Relaxed structures: Ti3Fe6Sn2C

In Ti3Fe6Sn2C, every Ti atom was replaced by Zr or Hf. Each began in the structure of Ti3Fe6Sn2C, and the atoms and the lattice relaxed within its symmetry.

Ti3Fe6Sn2C (P-3m1), unstable to distortion according to a learned potential, relaxed in PBEsol (GPAW):
{"group": "P-3m1", "cell": {"a": 4.122, "c": 9.926}, "sites": [["C", "1b", 0, 0, 0.5], ["Fe", "2c", 0, 0, 0.2871], ["Fe", "2d", "1/3", "2/3", 0.0845], ["Fe", "2d", "1/3", "2/3", 0.5696], ["Sn", "2d", "1/3", "2/3", 0.8241], ["Ti", "1a", 0, 0, 0], ["Ti", "2d", "1/3", "2/3", 0.3507]]}

Hf3Fe6Sn2C (P-3m1), unstable to distortion according to a learned potential, relaxed in PBEsol (GPAW):
{"group": "P-3m1", "cell": {"a": 4.269, "c": 10.2}, "sites": [["C", "1b", 0, 0, 0.5], ["Fe", "2c", 0, 0, 0.2791], ["Fe", "2d", "1/3", "2/3", 0.086], ["Fe", "2d", "1/3", "2/3", 0.5778], ["Hf", "1a", 0, 0, 0], ["Hf", "2d", "1/3", "2/3", 0.348], ["Sn", "2d", "1/3", "2/3", 0.8272]]}

Hf3Fe6Sn2C (P-3m1), held on the lattice of Ti3Fe6Sn2C, relaxed in PBEsol (GPAW):
{"group": "P-3m1", "cell": {"a": 4.122, "c": 9.926}, "sites": [["C", "1b", 0, 0, 0.5], ["Fe", "2c", 0, 0, 0.2735], ["Fe", "2d", "1/3", "2/3", 0.0864], ["Fe", "2d", "1/3", "2/3", 0.5772], ["Hf", "1a", 0, 0, 0], ["Hf", "2d", "1/3", "2/3", 0.347], ["Sn", "2d", "1/3", "2/3", 0.8277]]}
